Relaxed structures: YBiIn2O6

Biaxial strain was applied to YBiIn2O6 in the (0001) plane. Positive strain is tensile. The atoms and the rest of the lattice relaxed, so that the only stress is the imposed one.

YBiIn2O6 (P-3m1), +1.5% biaxial strain in the (0001) plane, relaxed in PBEsol (VASP):
{"group": "P-3m1", "cell": {"a": 3.726, "c": 12.288}, "sites": [["Bi", "1a", 0, 0, 0], ["In", "2d", "1/3", "2/3", 0.2581], ["O", "2c", 0, 0, 0.2623], ["O", "2d", "1/3", "2/3", 0.0866], ["O", "2d", "1/3", "2/3", 0.4274], ["Y", "1b", 0, 0, 0.5]]}

YBiIn2O6 (P-3m1), +3% biaxial strain in the (0001) plane, relaxed in PBEsol (VASP):
{"group": "P-3m1", "cell": {"a": 3.781, "c": 12.062}, "sites": [["Bi", "1a", 0, 0, 0], ["In", "2d", "1/3", "2/3", 0.258], ["O", "2c", 0, 0, 0.2626], ["O", "2d", "1/3", "2/3", 0.0846], ["O", "2d", "1/3", "2/3", 0.4291], ["Y", "1b", 0, 0, 0.5]]}

YBiIn2O6 (P-3m1), +4.5% biaxial strain in the (0001) plane, relaxed in PBEsol (VASP):
{"group": "P-3m1", "cell": {"a": 3.836, "c": 11.831}, "sites": [["Bi", "1a", 0, 0, 0], ["In", "2d", "1/3", "2/3", 0.2578], ["O", "2c", 0, 0, 0.2627], ["O", "2d", "1/3", "2/3", 0.0824], ["O", "2d", "1/3", "2/3", 0.431], ["Y", "1b", 0, 0, 0.5]]}

YBiIn2O6 (P-3m1), +4.5% biaxial strain in the (0001) plane, other dimensions held, relaxed in PBEsol (VASP):
{"group": "P-3m1", "cell": {"a": 3.836, "c": 12.51}, "sites": [["Bi", "1a", 0, 0, 0], ["In", "2d", "1/3", "2/3", 0.2587], ["O", "2c", 0, 0, 0.2637], ["O", "2d", "1/3", "2/3", 0.0866], ["O", "2d", "1/3", "2/3", 0.4275], ["Y", "1b", 0, 0, 0.5]]}
